Computed properties of RePdAs (P-62m)

RePdAs was built from MnPdAs (P-62m) by replacing Mn by Ni, then replacing Ni by Re.

Method
PBE: plane-wave DFT (VASP), gave the structure
MACE-MPA-0: machine-learned potential, relaxed for itself

Computing times, on virtual CPUs of a shared server
Method | k-points | One run
PBE (VASP) | 5×5×11 | 74 s on 1 CPU
MS2 (VASP) | 5×5×11 | 6.2 min on 2 CPUs
MACE-MPA-0 | n/a | under 1 s on 1 CPU
One run is the wall time to compute the 9-atom cell from scratch, at fixed geometry with those k-points, plus any analysis of its bands, orbitals and charges, which differs between methods.

A machine-learned potential finds that this structure, once disturbed, distorts and gains at least 157 meV per atom. The density of states is a broadened average over interpolated bands, and can be 20% or more from the value at the Fermi level itself.

Structure
Hexagonal, P-62m (No. 189), with a = 7.417 Å, c = 2.844 Å
Re 3g (0, 0.3743, 1/2)
As 2c (1/3, 2/3, 0), 1b (0, 0, 1/2)
Pd 3f (0, 0.7084, 0)

Properties
Formation energy (eV/atom): PBE gives 0.345, MACE-MPA-0 gives 0.276
Volume per atom (Å³): PBE gives 15.05, MACE-MPA-0 gives 15.01
Density of states at E_F (states/eV per atom): PBE gives 0.79

It has no band gap in PBE, and the states at the Fermi level are mainly Re d.

Stability
At 0 K, MACE-MPA-0 finds it unstable against strain. In PBE it is unstable against its elements.